Computed properties of FePt2NiSi2 (R-3m)

This crystal was derived from CoPt2NiSi2 (R-3m; itself made from NiSi2 by substitution) by replacing Co by Ir, then replacing Ir by Fe.

The geometry is from LDA (420 eV cutoff) under symmetry constraints.

Computing times, on virtual CPUs of a shared Intel Xeon (Granite Rapids) server
Method | k-points | One run
LDA | 13×13×13 | 2.9 min on 4 CPUs
One run is the wall time to compute the 6-atom cell from scratch, at fixed geometry with those k-points, plus any analysis of its bands, orbitals and charges, which differs between methods.

A machine-learned potential finds that this structure, once disturbed, distorts and gains at least 63 meV per atom. The density of states is a broadened average over interpolated bands, and can be 20% or more from the value at the Fermi level itself. Bulk FePt2NiSi2 was computed with parallel spins. At its relaxed geometry under LDA, the lower of two antiparallel starts ends within 15 meV per magnetic atom, so the true order is left open.

data_FePt2NiSi2
_symmetry_space_group_name_H-M 'R-3m'
_symmetry_Int_Tables_number 166
_cell_length_a 3.547
_cell_length_b 3.547
_cell_length_c 23.311
_cell_angle_alpha 90
_cell_angle_beta 90
_cell_angle_gamma 120
loop_
_atom_site_label
_atom_site_fract_x
_atom_site_fract_y
_atom_site_fract_z
Si1 0 0 0.1174
Fe1 0 0 0
Ni1 0 0 0.5
Pt1 0 0 0.3938

Formation energy (eV/atom): LDA gives −0.263
Spin moment per atom (μB): LDA gives 0.51
Volume per atom (Å³): LDA gives 14.11
Density of states at E_F (states/eV per atom): LDA gives 0.57

It has no band gap in LDA. The machine-learned potential PET-OMat-S has no result, as it relaxes the crystal to another structure.